Relaxed structures: MgCdZnS3

In MgCdZnS3, every Cd atom was replaced by Hg or Pb. Each began in the structure of MgCdZnS3, and the atoms and the lattice relaxed within its symmetry.

MgCdZnS3 (P3m1), relaxed in PBEsol (VASP):
{"group": "P3m1", "cell": {"a": 3.678, "c": 9.039}, "sites": [["Cd", "1c", "2/3", "1/3", 0.3306], ["Mg", "1b", "1/3", "2/3", 0.6736], ["S", "1a", 0, 0, 0.5111], ["S", "1b", "1/3", "2/3", 0.1487], ["S", "1c", "2/3", "1/3", 0.8406], ["Zn", "1a", 0, 0, 0.9953]]}

MgHgZnS3 (P3m1), unstable to distortion according to a learned potential, relaxed in PBEsol (VASP):
{"group": "P3m1", "cell": {"a": 3.694, "c": 9.113}, "sites": [["Hg", "1c", "2/3", "1/3", 0.3299], ["Mg", "1b", "1/3", "2/3", 0.6751], ["S", "1a", 0, 0, 0.5157], ["S", "1b", "1/3", "2/3", 0.1444], ["S", "1c", "2/3", "1/3", 0.841], ["Zn", "1a", 0, 0, 0.9938]]}

MgPbZnS3 (P3m1), held on the lattice of MgCdZnS3, relaxed in PBEsol (VASP):
{"group": "P3m1", "cell": {"a": 3.678, "c": 9.039}, "sites": [["Mg", "1b", "1/3", "2/3", 0.6842], ["Pb", "1c", "2/3", "1/3", 0.33], ["S", "1a", 0, 0, 0.5353], ["S", "1b", "1/3", "2/3", 0.1246], ["S", "1c", "2/3", "1/3", 0.839], ["Zn", "1a", 0, 0, 0.9869]]}
